Relaxed structures: MgCdZnO3

The amount of Ga in MgCdZnO3 was varied, by putting it in place of one Cd atom in cells of 48 and 24 atoms. In each cell the atoms and the lattice relaxed.

MgCdZnO3 (P-3m1), relaxed in PBE (VASP):
{"group": "P-3m1", "cell": {"a": 3.137, "c": 15.655}, "sites": [["Cd", "2d", "1/3", "2/3", 0.9054], ["Mg", "2d", "1/3", "2/3", 0.4227], ["O", "1a", 0, 0, 0], ["O", "1b", 0, 0, 0.5], ["O", "2d", "1/3", "2/3", 0.1915], ["O", "2d", "1/3", "2/3", 0.652], ["Zn", "2c", 0, 0, 0.2678]]}

Ga substituting for Cd in MgCdZnO3 (P-3m1), 12.5% Ga, relaxed in PBE (VASP):
{"group": "P3m1", "cell": {"a": 6.275, "c": 15.569}, "sites": [["Cd", "1b", "1/3", "2/3", 0.9084], ["Cd", "3d", 0.3304, 0.1652, 0.9068], ["Cd", "3d", 0.5009, 0.0017, 0.0949], ["Ga", "1a", 0, 0, 0.0946], ["Mg", "1a", 0, 0, 0.5779], ["Mg", "1b", "1/3", "2/3", 0.4214], ["Mg", "3d", 0.3321, 0.166, 0.4224], ["Mg", "3d", 0.5001, 0.0002, 0.5774], ["O", "1a", 0, 0, 0.3462], ["O", "1a", 0, 0, 0.8089], ["O", "1b", "1/3", "2/3", 0.1944], ["O", "1b", "1/3", "2/3", 0.6512], ["O", "1c", "2/3", "1/3", 0.4988], ["O", "1c", "2/3", "1/3", 0.9966], ["O", "3d", 0.0028, 0.5014, 0.8103], ["O", "3d", 0.1508, 0.3017, 0.0135], ["O", "3d", 0.167, 0.3341, 0.4981], ["O", "3d", 0.3028, 0.1514, 0.1813], ["O", "3d", 0.3336, 0.1668, 0.6517], ["O", "3d", 0.5028, 0.0055, 0.3446], ["Zn", "1c", "2/3", "1/3", 0.2704], ["Zn", "1c", "2/3", "1/3", 0.7335], ["Zn", "3d", 0.166, 0.3319, 0.2651], ["Zn", "3d", 0.1671, 0.3342, 0.7331]]}

Ga substituting for Cd in MgCdZnO3 (P-3m1), 25% Ga, spin-polarized, relaxed in PBE (VASP):
24
Lattice="1.5436 -2.6736 0 1.5436 2.6736 0 0 0 32.798" pbc="T T T"
O 0 0 1.365
Ga 1.544 -0.891 2.118
O 1.544 0.891 3.486
Zn 0 0 4.772
O 1.544 -0.891 5.992
Mg 1.544 0.891 7.22
O 0 0 8.389
Mg 1.544 -0.891 9.653
O 1.544 0.891 10.786
Zn 0 0 12.1
O 1.544 -0.891 13.273
Cd 1.544 0.891 14.844
O 0 0 16.326
Cd 1.544 -0.891 17.851
O 1.544 0.891 19.373
Zn 0 0 20.6
O 1.544 -0.891 21.852
Mg 1.544 0.891 23.048
O 0 0 24.248
Mg 1.544 -0.891 25.479
O 1.544 0.891 26.645
Zn 0 0 27.924
O 1.544 -0.891 29.114
Cd 1.544 0.891 30.72
